Relaxed structures: BiTeI

Biaxial strain was applied to a sheet of BiTeI in its plane. Positive strain is tensile. Only the atoms relaxed in the strained cells.

A sheet of BiTeI, relaxed in PBE (VASP):
3
Lattice="4.4241 0 0 -2.2121 3.8314 0 0 0 16.8308" pbc="T T F"
I 2.212 1.277 6.534
Bi 0 0 8.602
Te 0 2.554 10.308

A sheet of BiTeI, -0.75% biaxial strain in its plane, relaxed in PBE (VASP):
3
Lattice="4.391 0 0 -2.1955 3.8027 0 0 0 16.8308" pbc="T T F"
I 2.195 1.268 6.518
Bi 0 0 8.601
Te 0 2.535 10.324

A sheet of BiTeI, +0.75% biaxial strain in its plane, relaxed in PBE (VASP):
3
Lattice="4.4573 0 0 -2.2287 3.8602 0 0 0 16.8308" pbc="T T F"
I 2.229 1.287 6.55
Bi 0 0 8.602
Te 0 2.573 10.292

A sheet of BiTeI, +1.5% biaxial strain in its plane, relaxed in PBE (VASP):
3
Lattice="4.4905 0 0 -2.2453 3.8889 0 0 0 16.8308" pbc="T T F"
I 2.245 1.296 6.566
Bi 0 0 8.602
Te 0 2.593 10.275
